Crystal record: Cu2GeTe3 (Immm)

This crystal was built from Sn2GeTe3 (Immm) by replacing Sn by Cu.

How was it computed?
Structure relaxed by r2SCAN in the program VASP. Relaxed separately: PBEsol (VASP) and the machine-learned potential PET-MAD-S 1.6.

Computing times, on virtual CPUs of a shared AMD EPYC server
Method | k-points | One run
r2SCAN (VASP) | 8×8×8 | 3.5 min on 8 CPUs
PBEsol (VASP) | 8×8×8 | 4.3 min on 1 CPU
HSE06 (VASP) | 5×5×5 | 28 min on 16 CPUs
PET-MAD-S 1.6 | n/a | under 1 s on 1 CPU
One run is the wall time to compute the 6-atom cell from scratch, at fixed geometry with those k-points, plus any analysis of its bands, orbitals and charges, which differs between methods.

A machine-learned potential finds that this structure, once disturbed, distorts and gains at least 25 meV per atom. The density of states is a broadened average over interpolated bands, and can be 20% or more from the value at the Fermi level itself.

Where are the atoms?
The crystal is orthorhombic (Immm). Its primitive cell in extended XYZ format, in Å:
6
Lattice="-3.9732 0 0 0 5.6221 0 1.9866 -2.811 -5.9341" pbc="T T T"
Ge 0 0 0
Cu -1.987 2.811 -1.919
Cu 0 0 -4.015
Te 0 2.811 0
Te 0 2.811 -3.839
Te -1.987 0 -2.095

What is known of its stability?
At 0 K, PET-MAD-S 1.6 finds it unstable, with imaginary vibration at the zone centre (down to 35i cm⁻¹). In r2SCAN it is unstable against its elements.

What does the calculation predict?
Formation energy (eV/atom): r2SCAN gives 0.023, PBEsol gives −0.003, PET-MAD-S 1.6 gives 0.053
Volume per atom (Å³): r2SCAN gives 22.09, PBEsol gives 21.31, PET-MAD-S 1.6 gives 22.07
Bulk modulus (GPa): PET-MAD-S 1.6 gives 67
Density of states at E_F (states/eV per atom): r2SCAN gives 0.48, PBEsol gives 0.47

It has no band gap in r2SCAN, and the states at the Fermi level are mainly Te p and Cu d.

What has been measured?
A sample of this composition has been made, with a cell that fits Imm2 (Delgado et al., 2007).